Rb2InNiF6 (Fm-3m)

The starting structure is that of Cs2TlVF6 (Fm-3m), with V replaced by Ni, Tl replaced by In, and Cs replaced by Rb.

Method
VASP relaxed the atoms and the lattice in PBE+U, with PBE PAW potentials (F, Ni_pv, Rb_sv, In_d), a 520 eV cutoff, Gaussian smearing of 0.05 eV, U = 6.2 eV on Ni d and 5×5×5 k-points along the computed cell's own vectors. r2SCAN was run once at that geometry, with no U, from the same starting spins. The spins are collinear and spin–orbit coupling is left out, so no moment has an orbital part. An atom's moment is the part within a sphere round it, so the atoms' moments needn't add up to the cell's. In a test, such moments on V to Ni lay typically 0.2 to 0.4 μB from measured ordered moments. In a test, a search of spin orders like the one below ended with antiparallel spins for three in four known antiferromagnets, and with parallel ones for seven in eight ferromagnets.

Computing times, on virtual CPUs of a shared server
Method | k-points | Work | Runs | Total CPU time
PBE+U (VASP) | 5×5×5 | 1 cell of 10 atoms, relaxed | 14 | 8.2 h
r2SCAN (VASP) | 5×5×5 | 1 cell of 10 atoms, fixed geometry | 1 | 14 min
A total includes any relaxation, mostly from another method's geometry, and further runs for band edges, spin states, other properties or references, whose cells and meshes can differ.

A machine-learned potential finds that the relaxed structure, once disturbed, distorts and gains about 29 meV per atom or more. In a metal, r2SCAN tends to overstate moments. The PBE+U formation energy is against the pure elements, each relaxed by the same method but with no U on Ni. It includes the fitted corrections of Wang et al. (2021) that the Materials Project uses: −0.462 eV for each F and −2.541 eV for each Ni. In a test on known compounds, such values lay typically 0.05 eV per atom from measured enthalpies, and over 0.18 in one case of ten. It doesn't show whether the crystal is stable against other compounds.

Structure
The crystal is cubic, Fm-3m (No. 225), with a = 8.722 Å. These and the sites are of the conventional cell, and the computed one has 10 atoms.

Element | Site | Position | Spin moment in PBE+U (μB) | Spin moment in r2SCAN (μB)
F | 24e | 0, 0, 0.2354 | −0.02 | −0.01
Ni | 4a | 0, 0, 0 | 1.77 | 1.62
Rb | 8c | 1/4, 1/4, 1/4 | 0.00 | 0.00
In | 4b | 0, 0, 1/2 | −0.30 | −0.32

Results
Property | Method and value
Net spin moment of the 10-atom cell | PBE+U gives 1.24 μB, r2SCAN gives 1.14 μB
Formation energy | PBE+U gives −2.629 eV/atom
Volume | PBE+U gives 16.59 Å³ per atom

In PBE+U the state given has parallel spins, and no gap or one of under 0.1 eV. Its spins started with sizes of 3 μB on Ni. The crystal was first relaxed from a start with parallel spins, and two other patterns of signs were then tried at that geometry. The first state is the one given. The nearest other had antiparallel spins that cancel, and lay 39 meV per atom of Ni above it. An order that wasn't tried may lie lower. The relaxation kept the symmetry of the atoms and their starting spins. Any distortions of under 0.02 Å were then averaged out.